Crystal record: Sr5BiPO2 (Cm)

This crystal was modelled from Ba5Bi2O2 (C2/m) by replacing 50% of the Bi by Sb in an ordered pattern, then replacing Sb by P, then replacing Ba by Sr.

Method
The geometry is from r2SCAN (VASP, 520 eV cutoff) under symmetry constraints. Single-point runs followed with the hybrid HSE06 (VASP). Values from PBEsol (GPAW) follow a separate relaxation.

Computing times, on virtual CPUs of a shared AMD EPYC server
Method | k-points | One run
r2SCAN (VASP) | 5×5×3 | not given
PBEsol (GPAW) | 5×5×3 | 3.5 min on 6 CPUs
r2SCAN+D3(BJ) (GPAW) | 5×5×3 | 13 min on 8 CPUs
mBEEF (VASP) | 5×5×3 | not given
HSE06 (VASP) | 3×3×2 | not given
HSEsol (VASP) | 3×3×2 | not given
One run is the wall time to compute the 9-atom cell from scratch, at fixed geometry with those k-points, plus any analysis of its bands, orbitals and charges, which differs between methods.

An atom moved by 1.1 Å as the cell relaxed, so its bonds may not be those that it was built with. The cell's proportions changed by 27% as it relaxed. Spin-orbit coupling is left out of the properties listed below, though the crystal holds Bi. The formation energy's elemental references include orthorhombic P. Optical values are for the mean permittivity over polarisations, from direct transitions, broadened by 0.1 eV or more, and lack excitons, local fields and phonons. They have a k-mesh of their own (8×8×4), which can leave them a few per cent off. For HSE06 they come from the transitions of r2SCAN, all moved by the difference between the direct gaps, which can jump by a few tenths of an eV where that gap changes its k-point or its bands. The onset of absorption is not the band gap. In tests on known crystals, it was typically 23% too low in PBEsol and 8% too low in r2SCAN, but 9% too high with the hybrid HSE06.

Structure
data_Sr5BiPO2
_symmetry_space_group_name_H-M 'Cm'
_symmetry_Int_Tables_number 8
_cell_length_a 15.695
_cell_length_b 4.861
_cell_length_c 7.414
_cell_angle_alpha 90
_cell_angle_beta 117.29
_cell_angle_gamma 90
loop_
_atom_site_label
_atom_site_fract_x
_atom_site_fract_y
_atom_site_fract_z
O1 0.848 0 0.1679
O2 0.1747 0 0.8874
Sr1 0.0636 0 0.0337
Sr2 0.7934 0 0.4232
Sr3 0.0356 0 0.5065
Sr4 0.6956 0 0.8414
Sr5 0.367 0 0.108
P1 0.5929 0 0.337
Bi1 0.4293 0 0.695

Properties
Property | Method and value
Band gap (eV) | r2SCAN gives 1.48, HSE06 gives 1.66, PBEsol gives 1.02
Formation energy (eV/atom) | r2SCAN gives −1.934, PBEsol gives −1.740
Volume per atom (Å³) | r2SCAN gives 27.93, PBEsol gives 27.15
Onset of strong absorption (10 per μm), in eV | r2SCAN gives 2.20, HSE06 gives 2.37, PBEsol gives 1.83

In r2SCAN the gap is indirect; the valence edge is mainly Bi p and P p.

Stability
At 0 K, the machine-learned potential MACE-MPA-0 finds no imaginary vibration in a supercell of 72 atoms.